Trigonal MgFeNi3Al5 from first principles

The starting structure is that of CoCu3Al6 (P3m1), with Co replaced by Fe, the Al on one of its sites replaced by Mg, and Cu replaced by Ni.

VASP relaxed the atoms and the lattice in PBE, with PBE PAW potentials (Mg, Al, Fe_pv, Ni_pv), a 520 eV cutoff, Gaussian smearing of 0.1 eV and 8×8×3 k-points along the computed cell's own vectors. The spins are collinear and spin–orbit coupling is left out, so no moment has an orbital part. An atom's moment is the part within a sphere round it, so the atoms' moments needn't add up to the cell's. In a test, such moments on V to Ni lay typically 0.2 to 0.4 μB from measured ordered moments. In a test, a search of spin orders like the one below ended with antiparallel spins for three in four known antiferromagnets, and with parallel ones for seven in eight ferromagnets.

Computing times, on virtual CPUs of a shared server
Method | k-points | Work | Runs | Total CPU time
PBE (VASP) | 8×8×3 | 1 cell of 10 atoms, relaxed | 7 | 2.4 h
A total includes any relaxation, mostly from another method's geometry, and further runs for band edges, spin states, other properties or references, whose cells and meshes can differ.

The PBE formation energy is against the pure elements, each relaxed by the same method, and has no fitted corrections. In a test on known compounds, such values lay typically 0.05 eV per atom from measured enthalpies, and over 0.18 in one case of ten. It doesn't show whether the crystal is stable against other compounds.

The crystal is trigonal (P3m1). Its 10-atom cell in POSCAR format:
MgFeNi3Al5
1.0
4.0636 0 0
-2.0318 3.5192 0
0 0 10.101
Mg Al Fe Ni
1 5 1 3
Direct
0 0 0.1777
0 0 0.6777
0.3333 0.6667 0.3324
0.3333 0.6667 0.8206
0.6667 0.3333 0.9913
0.6667 0.3333 0.5066
0 0 0.4374
0 0 0.9191
0.3333 0.6667 0.0588
0.3333 0.6667 0.5783

Spin moments in μB, in the same order of atoms:
PBE: 0.00 −0.01 −0.02 0.00 0.00 −0.02 1.28 0.00 −0.01 0.03

Property | Method and value
Net spin moment of the 10-atom cell | PBE gives 1.24 μB
Formation energy | PBE gives −0.394 eV/atom
Volume | PBE gives 14.45 Å³ per atom

In PBE the state given has parallel spins, and no gap or one of under 0.1 eV. Its spins started with sizes of 3 μB on Fe and 1.5 μB on Ni. The crystal was first relaxed from a start with parallel spins, and two other patterns of signs were then tried at that geometry. The first state is the one given. The nearest other had antiparallel spins that cancel, and lay 1 meV per atom of Fe above it. So small a difference leaves the true order open. The relaxation kept the symmetry of the atoms and their starting spins. Any distortions of under 0.02 Å were then averaged out.